Relaxed structures: NpOI

In NpOI, every Np atom was replaced by Lu or Bi. Each began in the structure of NpOI, and the atoms and the lattice relaxed within its symmetry.

NpOI (P4/nmm), spin-polarized, relaxed in LDA+U:
{"group": "P4/nmm", "origin": 2, "cell": {"a": 3.98, "c": 9.018}, "sites": [["I", "2c", 0.25, 0.25, 0.335], ["Np", "2c", 0.25, 0.25, 0.8642], ["O", "2a", 0.25, 0.75, 0]]}

NpOI (P4/nmm), spin-polarized, relaxed in HSE06+D3(BJ):
{"group": "P4/nmm", "origin": 2, "cell": {"a": 3.983, "c": 8.684}, "sites": [["I", "2c", 0.25, 0.25, 0.3438], ["Np", "2c", 0.25, 0.25, 0.8593], ["O", "2a", 0.25, 0.75, 0]]}

LuOI (P4/nmm), relaxed in rVV10:
{"group": "P4/nmm", "origin": 2, "cell": {"a": 3.89, "c": 9.201}, "sites": [["I", "2c", 0.25, 0.25, 0.3254], ["Lu", "2c", 0.25, 0.25, 0.8825], ["O", "2a", 0.25, 0.75, 0]]}

LuOI (P4/nmm), relaxed in LDA+U:
{"group": "P4/nmm", "origin": 2, "cell": {"a": 3.781, "c": 8.959}, "sites": [["I", "2c", 0.25, 0.25, 0.3236], ["Lu", "2c", 0.25, 0.25, 0.8817], ["O", "2a", 0.25, 0.75, 0]]}

LuOI (P4/nmm), relaxed in r2SCAN+D3(BJ):
{"group": "P4/nmm", "origin": 2, "cell": {"a": 3.843, "c": 9.198}, "sites": [["I", "2c", 0.25, 0.25, 0.3202], ["Lu", "2c", 0.25, 0.25, 0.8844], ["O", "2a", 0.25, 0.75, 0]]}

LuOI (P4/nmm), relaxed in HSE06+D3(BJ):
{"group": "P4/nmm", "origin": 2, "cell": {"a": 3.822, "c": 8.903}, "sites": [["I", "2c", 0.25, 0.25, 0.3289], ["Lu", "2c", 0.25, 0.25, 0.8801], ["O", "2a", 0.25, 0.75, 0]]}

BiOI (P4/nmm), relaxed in LDA+U:
{"group": "P4/nmm", "origin": 2, "cell": {"a": 3.945, "c": 9.013}, "sites": [["Bi", "2c", 0.25, 0.25, 0.8649], ["I", "2c", 0.25, 0.25, 0.3349], ["O", "2a", 0.25, 0.75, 0]]}

BiOI (P4/nmm), relaxed in HSE06+D3(BJ):
{"group": "P4/nmm", "origin": 2, "cell": {"a": 3.945, "c": 8.946}, "sites": [["Bi", "2c", 0.25, 0.25, 0.8641], ["I", "2c", 0.25, 0.25, 0.338], ["O", "2a", 0.25, 0.75, 0]]}

LuOI (P4/nmm), held on the lattice of NpOI, relaxed in rVV10:
{"group": "P4/nmm", "origin": 2, "cell": {"a": 4.065, "c": 9.074}, "sites": [["I", "2c", 0.25, 0.25, 0.3206], ["Lu", "2c", 0.25, 0.25, 0.8896], ["O", "2a", 0.25, 0.75, 0]]}

LuOI (P4/nmm), held on the lattice of NpOI, relaxed in LDA+U:
{"group": "P4/nmm", "origin": 2, "cell": {"a": 3.98, "c": 9.018}, "sites": [["I", "2c", 0.25, 0.25, 0.3101], ["Lu", "2c", 0.25, 0.25, 0.8932], ["O", "2a", 0.25, 0.75, 0]]}

LuOI (P4/nmm), held on the lattice of NpOI, relaxed in r2SCAN+D3(BJ):
{"group": "P4/nmm", "origin": 2, "cell": {"a": 4.076, "c": 8.931}, "sites": [["I", "2c", 0.25, 0.25, 0.3154], ["Lu", "2c", 0.25, 0.25, 0.8937], ["O", "2a", 0.25, 0.75, 0]]}

LuOI (P4/nmm), held on the lattice of NpOI, relaxed in HSE06+D3(BJ):
{"group": "P4/nmm", "origin": 2, "cell": {"a": 3.983, "c": 8.684}, "sites": [["I", "2c", 0.25, 0.25, 0.3269], ["Lu", "2c", 0.25, 0.25, 0.8854], ["O", "2a", 0.25, 0.75, 0]]}
